Relaxed structures: Ba6S5Te

Shear strain was applied to Ba6S5Te between [001] and [010]. The strain is the decrease of the right angle between them, in hundredths of a radian. Indices refer to the conventional cell of the ordered crystal (C2/m). On the cubic axes of the simpler crystal in which S and Te aren't told apart, [001] is of the type <211> and [010] is of the type <110>. Only the atoms relaxed in the strained cells.

Ba6S5Te (C2/m), +2.25% shear strain between [001] and [010], relaxed in r2SCAN:
{"group": "P-1", "cell": {"a": 7.982, "b": 8.0, "c": 8.011, "alpha": 70.45, "beta": 60.31, "gamma": 81.47}, "sites": [["Ba", "2i", 0.0005, 0.7397, 0.7386], ["Ba", "2i", 0.3488, 0.7446, 0.0857], ["Ba", "2i", 0.3495, 0.2554, 0.5647], ["S", "1g", 0, 0.5, 0.5], ["S", "2i", 0.3292, 0.4994, 0.8361], ["S", "2i", 0.334, 0.9999, 0.3334], ["Te", "1a", 0, 0, 0]]}

Ba6S5Te (C2/m), +2.25% shear strain between [001] and [010], relaxed in PBEsol:
{"group": "P-1", "cell": {"a": 7.861, "b": 7.88, "c": 7.89, "alpha": 70.44, "beta": 60.31, "gamma": 81.46}, "sites": [["Ba", "2i", 0.0005, 0.7399, 0.7384], ["Ba", "2i", 0.3489, 0.7443, 0.0858], ["Ba", "2i", 0.3497, 0.2557, 0.5644], ["S", "1g", 0, 0.5, 0.5], ["S", "2i", 0.328, 0.4993, 0.8367], ["S", "2i", 0.3342, 0.9999, 0.3333], ["Te", "1a", 0, 0, 0]]}

Ba6S5Te (C2/m), +4.5% shear strain between [001] and [010], relaxed in r2SCAN:
{"group": "P-1", "cell": {"a": 7.957, "b": 8.002, "c": 8.011, "alpha": 70.45, "beta": 60.64, "gamma": 82.57}, "sites": [["Ba", "2i", 0.001, 0.7396, 0.7384], ["Ba", "2i", 0.3485, 0.7447, 0.0856], ["Ba", "2i", 0.3499, 0.2553, 0.5642], ["S", "1g", 0, 0.5, 0.5], ["S", "2i", 0.3292, 0.4988, 0.8369], ["S", "2i", 0.3342, 0.9998, 0.3337], ["Te", "1a", 0, 0, 0]]}

Ba6S5Te (C2/m), +4.5% shear strain between [001] and [010], relaxed in PBEsol:
{"group": "P-1", "cell": {"a": 7.837, "b": 7.882, "c": 7.89, "alpha": 70.44, "beta": 60.64, "gamma": 82.57}, "sites": [["Ba", "2i", 0.0011, 0.7398, 0.7381], ["Ba", "2i", 0.3487, 0.7444, 0.0857], ["Ba", "2i", 0.3501, 0.2557, 0.5639], ["S", "1g", 0, 0.5, 0.5], ["S", "2i", 0.328, 0.4986, 0.8375], ["S", "2i", 0.3344, 0.9998, 0.3336], ["Te", "1a", 0, 0, 0]]}

Ba6S5Te (C2/m), +6.75% shear strain between [001] and [010], relaxed in r2SCAN:
{"group": "P-1", "cell": {"a": 7.933, "b": 8.005, "c": 8.011, "alpha": 70.44, "beta": 60.97, "gamma": 83.68}, "sites": [["Ba", "2i", 0.0016, 0.7395, 0.7382], ["Ba", "2i", 0.3483, 0.7447, 0.0855], ["Ba", "2i", 0.3504, 0.2553, 0.5637], ["S", "1g", 0, 0.5, 0.5], ["S", "2i", 0.3291, 0.4982, 0.8377], ["S", "2i", 0.3344, 0.9996, 0.334], ["Te", "1a", 0, 0, 0]]}

Ba6S5Te (C2/m), +6.75% shear strain between [001] and [010], relaxed in PBEsol:
{"group": "P-1", "cell": {"a": 7.813, "b": 7.884, "c": 7.891, "alpha": 70.43, "beta": 60.97, "gamma": 83.68}, "sites": [["Ba", "2i", 0.0017, 0.7397, 0.7379], ["Ba", "2i", 0.3484, 0.7444, 0.0857], ["Ba", "2i", 0.3506, 0.2556, 0.5634], ["S", "1g", 0, 0.5, 0.5], ["S", "2i", 0.328, 0.4979, 0.8382], ["S", "2i", 0.3347, 0.9997, 0.3338], ["Te", "1a", 0, 0, 0]]}
